Relaxed structures: Ta2As3P

One point defect at a time was put into Ta2As3P: Ta vacancy (next to 5 As, 3 P and 1 Ta); N interstitial. The perfect cell has 36 atoms. Its lattice was held, and the atoms relaxed.

A neutral Ta vacancy (next to 5 As, 3 P and 1 Ta) in Ta2As3P (Cm), 36-atom cell, relaxed in PBEsol:
35
Lattice="5.452 4.9975 -4.0143 5.452 -4.9975 -4.0143 -4.4901 0 -8.0345" pbc="T T T"
Ta 5.732 0 -14.888
As 4.431 -1.639 -13.199
As 4.431 1.639 -13.199
As 7.406 0 -12.804
P 2.178 -3.275 -11.257
P 2.169 0 -11.254
P 2.178 3.275 -11.257
As 5.254 -1.672 -10.911
As 5.254 1.672 -10.911
Ta 0.161 -1.634 -10.792
Ta 0.161 1.634 -10.792
Ta 3.989 -3.327 -9.295
Ta 4.002 0 -9.281
Ta 3.989 3.327 -9.295
As -1.158 0 -9.229
As 6.661 0 -9.162
As 1.946 -1.675 -8.845
As 1.946 1.675 -8.845
P 4.432 -1.651 -7.266
P 4.432 1.651 -7.266
As -0.268 0 -6.904
As 7.513 0 -6.898
Ta 2.465 -3.32 -6.76
Ta 2.435 0 -6.792
Ta 2.465 3.32 -6.76
Ta 6.246 -1.633 -5.241
Ta 6.246 1.633 -5.241
As 1.2 -1.643 -5.126
As 1.2 1.643 -5.126
As 4.227 -3.342 -4.772
As 4.172 0 -4.801
As 4.227 3.342 -4.772
P -1.068 0 -3.353
As 2.004 -1.66 -2.801
As 2.004 1.66 -2.801

A neutral N interstitial in Ta2As3P (Cm), 36-atom cell, relaxed in PBEsol:
37
Lattice="5.452 4.9975 -4.0143 5.452 -4.9975 -4.0143 -4.4901 0 -8.0345" pbc="T T T"
Ta 5.676 0 -14.863
As 4.439 -1.657 -13.215
As 4.439 1.657 -13.215
As 7.347 0 -12.844
P 2.202 -3.292 -11.269
P 2.236 0 -11.335
P 2.202 3.292 -11.269
As 5.254 -1.666 -10.95
As 5.254 1.666 -10.95
Ta 0.269 -1.668 -10.826
Ta 0.269 1.668 -10.826
Ta 3.973 -3.291 -9.346
Ta 4.012 0 -9.308
Ta 3.973 3.291 -9.346
As -0.909 0 -9.186
As 6.649 0 -9.188
As 1.962 -1.643 -8.807
As 1.962 1.643 -8.807
P 4.441 -1.67 -7.299
P 4.441 1.67 -7.299
As 7.519 0 -6.951
As -0.175 0 -6.896
Ta 2.428 -3.305 -6.8
Ta 2.473 0 -6.778
Ta 2.428 3.305 -6.8
Ta 6.281 -1.658 -5.299
Ta 6.281 1.658 -5.299
As 1.198 -1.647 -5.134
As 1.198 1.647 -5.134
As 4.234 -3.319 -4.802
As 4.231 0 -4.803
As 4.234 3.319 -4.802
P -1.295 0 -3.548
As 2.143 -1.742 -2.89
As 2.143 1.742 -2.89
N 0.093 0 -2.791
Ta 0.993 0 -1.169
